Computed properties of Hf2TaV3C4 (C2)

This crystal was derived from TiV2C2 (Immm) by replacing Ti by Hf, then replacing 25% of the V by Ta in an ordered pattern.

Our DFT code relaxed the cell in r2SCAN, with our DFT code's soft PAW datasets, plane waves to 500 eV, Gaussian smearing of 0.1 eV. A copy was also relaxed with the hybrid HISS+SOC (our DFT code), PBEsol (our DFT code) and the machine-learned potential PET-MAD-S 1.6.

Computing times, on virtual CPUs of a shared AMD EPYC server
Method | k-points | One run
r2SCAN (our DFT code) | 7×6×7 | 2 min on 1 CPU
PBEsol (our DFT code) | 7×6×7 | 77 s on 1 CPU
MS-B86bl (VASP) | 7×6×7 | not given
r2SCAN+D3(BJ) (our DFT code) | 7×6×7 | 82 s on 1 CPU
HISS+SOC (our DFT code) | 7×6×7 | 5.3 min on 16 CPUs
PET-MAD-S 1.6 | n/a | under 1 s on 1 CPU
One run is the wall time to compute the 10-atom cell from scratch, at fixed geometry with those k-points, plus any analysis of its bands, orbitals and charges, which differs between methods.

The formation energy's elemental references include diamond-cubic C. HISS+SOC tends to make a metal's bands too wide and its moments too large, so a GGA is often nearer to measurement. HISS is a doubly range-separated hybrid on PBE, with exact exchange only at middle range. The density of states is a broadened average over interpolated bands, and can be 20% or more from the value at the Fermi level itself.

The crystal is monoclinic (C2). Its primitive cell in fractional coordinates:
a, b, c = 5.149, 5.149, 5.525 Å; α, β, γ = 82.96°, 117.77°, 105.26°
C 0.5846 0.7535 0.665
C 0.0804 0.2465 0.665
C 0.9106 0.7582 0.3383
C 0.4277 0.2418 0.3383
Hf 0 0 0
Hf 0.5 0.5 0.0001
Ta 0.1853 0.5 0.3707
V 0.6974 0 0.3948
V 0.3056 0 0.6113
V 0.8082 0.5 0.6165

At 0 K, r2SCAN finds no imaginary vibration at the zone centre. Its r2SCAN energy of mixing from HfV2C2 and HfTa2C2 in the Immm structure is +21 meV/atom.

Property | r2SCAN | HISS+SOC | PBEsol | PET-MAD-S 1.6
Formation energy (eV/atom) | −0.775 | n/a | −0.705 | −0.762
Volume per atom (Å³) | 12.50 | 12.22 | 12.27 | 12.44
Bulk modulus (GPa) | n/a | n/a | 217 | 193
Density of states within 0.4 eV of E_F (states/eV per atom) | 0.35 | 0.26 | 0.37 | n/a
Shear modulus (GPa) | n/a | n/a | 148 | 121
Debye temperature from elasticity (K) | n/a | n/a | 549 | 499

It has no band gap in r2SCAN, and the states at the Fermi level are mainly V d. It has none in HISS+SOC either.